Relaxed structures: H2NiO2

The amount of N in strained H2NiO2 was varied, by putting it in place of one O atom in cells of 45, 30 and 15 atoms. In each cell the atoms and the lattice normal to the strained plane relaxed.

N substituting for O in H2NiO2 (P-3m1), under +0.75% of biaxial strain in the (0001) plane, 5.56% N, spin-polarized, relaxed in rev-vdW-DF2 (VASP):
{"group": "R3m", "cell": {"a": 9.499, "c": 13.298}, "sites": [["H", "3a", 0, 0, 0.0797], ["H", "3a", 0, 0, 0.4068], ["H", "3a", 0, 0, 0.7392], ["H", "9b", 0.2141, 0.107, 0.0353], ["H", "9b", 0.2205, 0.441, 0.0397], ["H", "9b", 0.2212, 0.4425, 0.3681], ["H", "18c", 0.0045, 0.3358, 0.741], ["N", "3a", 0, 0, 0.1574], ["Ni", "9b", 0.1076, 0.2153, 0.2211], ["Ni", "9b", 0.111, 0.222, 0.8886], ["Ni", "9b", 0.1111, 0.2222, 0.5547], ["O", "3a", 0, 0, 0.4806], ["O", "3a", 0, 0, 0.8129], ["O", "9b", 0.2203, 0.4407, 0.9659], ["O", "9b", 0.2208, 0.4416, 0.2944], ["O", "9b", 0.2221, 0.4442, 0.6285], ["O", "18c", 0.0001, 0.3316, 0.1481]]}

N substituting for O in H2NiO2 (P-3m1), under +0.75% of biaxial strain in the (0001) plane, 8.33% N, spin-polarized, relaxed in rev-vdW-DF2 (VASP):
{"group": "P31m", "cell": {"a": 5.484, "c": 8.881}, "sites": [["H", "1a", 0, 0, 0.2241], ["H", "1a", 0, 0, 0.7147], ["H", "2b", "1/3", "2/3", 0.2229], ["H", "2b", "1/3", "2/3", 0.7199], ["H", "3c", 0, 0.6601, 0.2774], ["H", "3c", 0, 0.677, 0.7807], ["N", "1a", 0, 0, 0.5983], ["Ni", "3c", 0, 0.3232, 0.502], ["Ni", "3c", 0, 0.3326, 0.0013], ["O", "1a", 0, 0, 0.1138], ["O", "2b", "1/3", "2/3", 0.1125], ["O", "2b", "1/3", "2/3", 0.6092], ["O", "3c", 0, 0.6572, 0.388], ["O", "3c", 0, 0.666, 0.8908]]}

N substituting for O in H2NiO2 (P-3m1), under +0.75% of biaxial strain in the (0001) plane, 16.7% N, spin-polarized, relaxed in rev-vdW-DF2 (VASP):
15
Lattice="1.5832 -2.7422 -4.455 -3.1665 0 -4.455 1.5832 2.7422 -4.455" pbc="T T T"
Ni -0.004 0.053 -8.939
O 0.002 -1.774 -7.934
O -1.631 0.889 -7.934
O 1.629 0.886 -7.934
H -0.054 -1.759 -6.954
H -1.616 0.833 -6.954
H 1.67 0.926 -6.954
H -1.583 -0.914 -6.368
H 1.583 -0.914 -6.428
H 0 1.828 -6.424
O 1.583 -0.914 -5.446
O 0 1.828 -5.442
N -1.583 -0.914 -5.334
Ni -3.119 -0.023 -4.483
Ni -0.044 -0.03 -4.483
